Relaxed structures: EuMg2Sb2

The amount of As in EuMg2Sb2 was varied, by putting it in place of one Sb atom in cells of 30, 15 and 10 atoms. In each cell the atoms and the lattice relaxed.

EuMg2Sb2 (P-3m1), spin-polarized, relaxed in PBEsol+U (VASP):
{"group": "P-3m1", "cell": {"a": 4.686, "c": 7.644}, "sites": [["Eu", "1a", 0, 0, 0], ["Mg", "2d", "1/3", "2/3", 0.3699], ["Sb", "2d", "1/3", "2/3", 0.7504]]}

EuMg2Sb2 (P-3m1), spin-polarized, relaxed in HSE06 (our DFT code):
{"group": "P-3m1", "cell": {"a": 4.71, "c": 7.764}, "sites": [["Eu", "1a", 0, 0, 0], ["Mg", "2d", "1/3", "2/3", 0.3707], ["Sb", "2d", "1/3", "2/3", 0.7452]]}

EuMg2Sb2 (P-3m1), spin-polarized, relaxed in HISS (our DFT code):
{"group": "P-3m1", "cell": {"a": 4.707, "c": 7.777}, "sites": [["Eu", "1a", 0, 0, 0], ["Mg", "2d", "1/3", "2/3", 0.3707], ["Sb", "2d", "1/3", "2/3", 0.7442]]}

As substituting for Sb in EuMg2Sb2 (P-3m1), 8.33% As, spin-polarized, relaxed in PBEsol (our DFT code):
{"group": "P31m", "cell": {"a": 8.044, "c": 14.947}, "sites": [["As", "1a", 0, 0, 0.3748], ["Eu", "3c", 0, 0.6662, 0.001], ["Eu", "3c", 0, 0.6754, 0.4964], ["Mg", "1a", 0, 0, 0.1897], ["Mg", "1a", 0, 0, 0.6828], ["Mg", "2b", "1/3", "2/3", 0.185], ["Mg", "2b", "1/3", "2/3", 0.6821], ["Mg", "3c", 0, 0.3205, 0.3196], ["Mg", "3c", 0, 0.3332, 0.8153], ["Sb", "1a", 0, 0, 0.877], ["Sb", "2b", "1/3", "2/3", 0.3771], ["Sb", "2b", "1/3", "2/3", 0.877], ["Sb", "3c", 0, 0.3312, 0.1248], ["Sb", "3c", 0, 0.3349, 0.6207]]}

As substituting for Sb in EuMg2Sb2 (P-3m1), 8.33% As, spin-polarized, relaxed in HSE06 (our DFT code):
{"group": "P31m", "cell": {"a": 8.116, "c": 15.47}, "sites": [["As", "1a", 0, 0, 0.3695], ["Eu", "3c", 0, 0.6665, 0.0009], ["Eu", "3c", 0, 0.6743, 0.4969], ["Mg", "1a", 0, 0, 0.1909], ["Mg", "1a", 0, 0, 0.6848], ["Mg", "2b", "1/3", "2/3", 0.1867], ["Mg", "2b", "1/3", "2/3", 0.6839], ["Mg", "3c", 0, 0.3201, 0.3173], ["Mg", "3c", 0, 0.3332, 0.8137], ["Sb", "1a", 0, 0, 0.8725], ["Sb", "2b", "1/3", "2/3", 0.3729], ["Sb", "2b", "1/3", "2/3", 0.8724], ["Sb", "3c", 0, 0.3315, 0.1292], ["Sb", "3c", 0, 0.3342, 0.6254]]}

As substituting for Sb in EuMg2Sb2 (P-3m1), 8.33% As, spin-polarized, relaxed in HISS (our DFT code):
{"group": "P31m", "cell": {"a": 8.108, "c": 15.492}, "sites": [["As", "1a", 0, 0, 0.3687], ["Eu", "3c", 0, 0.6665, 0.0009], ["Eu", "3c", 0, 0.6742, 0.497], ["Mg", "1a", 0, 0, 0.1907], ["Mg", "1a", 0, 0, 0.685], ["Mg", "2b", "1/3", "2/3", 0.1868], ["Mg", "2b", "1/3", "2/3", 0.6839], ["Mg", "3c", 0, 0.3199, 0.3171], ["Mg", "3c", 0, 0.3333, 0.8138], ["Sb", "1a", 0, 0, 0.8719], ["Sb", "2b", "1/3", "2/3", 0.3725], ["Sb", "2b", "1/3", "2/3", 0.8718], ["Sb", "3c", 0, 0.3316, 0.1297], ["Sb", "3c", 0, 0.3341, 0.626]]}

As substituting for Sb in EuMg2Sb2 (P-3m1), 16.7% As, spin-polarized, relaxed in PBEsol (our DFT code):
{"group": "P31m", "cell": {"a": 8.001, "c": 7.442}, "sites": [["As", "1a", 0, 0, 0.2511], ["Eu", "3c", 0, 0.3249, 0.0054], ["Mg", "1a", 0, 0, 0.623], ["Mg", "2b", "1/3", "2/3", 0.6328], ["Mg", "3c", 0, 0.6798, 0.363], ["Sb", "2b", "1/3", "2/3", 0.2461], ["Sb", "3c", 0, 0.6671, 0.7544]]}

As substituting for Sb in EuMg2Sb2 (P-3m1), 16.7% As, spin-polarized, relaxed in HSE06 (our DFT code):
{"group": "P31m", "cell": {"a": 8.073, "c": 7.7}, "sites": [["As", "1a", 0, 0, 0.2616], ["Eu", "3c", 0, 0.3257, 0.0044], ["Mg", "1a", 0, 0, 0.6199], ["Mg", "2b", "1/3", "2/3", 0.6293], ["Mg", "3c", 0, 0.68, 0.3672], ["Sb", "2b", "1/3", "2/3", 0.2547], ["Sb", "3c", 0, 0.6675, 0.7452]]}

As substituting for Sb in EuMg2Sb2 (P-3m1), 16.7% As, spin-polarized, relaxed in HISS (our DFT code):
{"group": "P31m", "cell": {"a": 8.065, "c": 7.712}, "sites": [["As", "1a", 0, 0, 0.263], ["Eu", "3c", 0, 0.6742, 0.0043], ["Mg", "1a", 0, 0, 0.6198], ["Mg", "2b", "1/3", "2/3", 0.6293], ["Mg", "3c", 0, 0.3198, 0.3672], ["Sb", "2b", "1/3", "2/3", 0.2556], ["Sb", "3c", 0, 0.3324, 0.7442]]}

As substituting for Sb in EuMg2Sb2 (P-3m1), 25% As, spin-polarized, relaxed in PBEsol (our DFT code):
10
Lattice="4.5945 0 0 -2.2973 3.979 0 0 0 14.8067" pbc="T T T"
Eu 0 0 0.044
Sb 2.297 1.326 1.905
Mg 0 2.653 2.869
Mg 2.297 1.326 4.81
As 0 2.653 5.563
Eu 0 0 7.242
Sb 2.297 1.326 9.123
Mg 0 2.653 10.062
Mg 2.297 1.326 12.034
Sb 0 2.653 12.978

As substituting for Sb in EuMg2Sb2 (P-3m1), 25% As, spin-polarized, relaxed in PBEsol+U (VASP):
10
Lattice="4.6131 0 0 -2.3065 3.995 0 0 0 15.086" pbc="T T T"
Eu 0 0 0.041
Sb 2.307 1.332 1.969
Mg 0 2.663 2.933
Mg 2.307 1.332 4.867
As 0 2.663 5.637
Eu 0 0 7.395
Sb 2.307 1.332 9.331
Mg 0 2.663 10.277
Mg 2.307 1.332 12.248
Sb 0 2.663 13.19

As substituting for Sb in EuMg2Sb2 (P-3m1), 25% As, spin-polarized, relaxed in HSE06 (our DFT code):
10
Lattice="4.6366 0 0 -2.3183 4.0154 0 0 0 15.3198" pbc="T T T"
Eu 0 0 0.041
Sb 2.318 1.338 2.035
Mg 0 2.677 2.982
Mg 2.318 1.338 4.925
As 0 2.677 5.686
Eu 0 0 7.516
Sb 2.318 1.338 9.518
Mg 0 2.677 10.444
Mg 2.318 1.338 12.435
Sb 0 2.677 13.357

As substituting for Sb in EuMg2Sb2 (P-3m1), 25% As, spin-polarized, relaxed in HISS (our DFT code):
10
Lattice="4.632 0 0 -2.316 4.0114 0 0 0 15.3405" pbc="T T T"
Eu 0 0 0.042
Sb 2.316 1.337 2.045
Mg 0 2.674 2.987
Mg 2.316 1.337 4.93
As 0 2.674 5.685
Eu 0 0 7.528
Sb 2.316 1.337 9.539
Mg 0 2.674 10.458
Mg 2.316 1.337 12.453
Sb 0 2.674 13.367
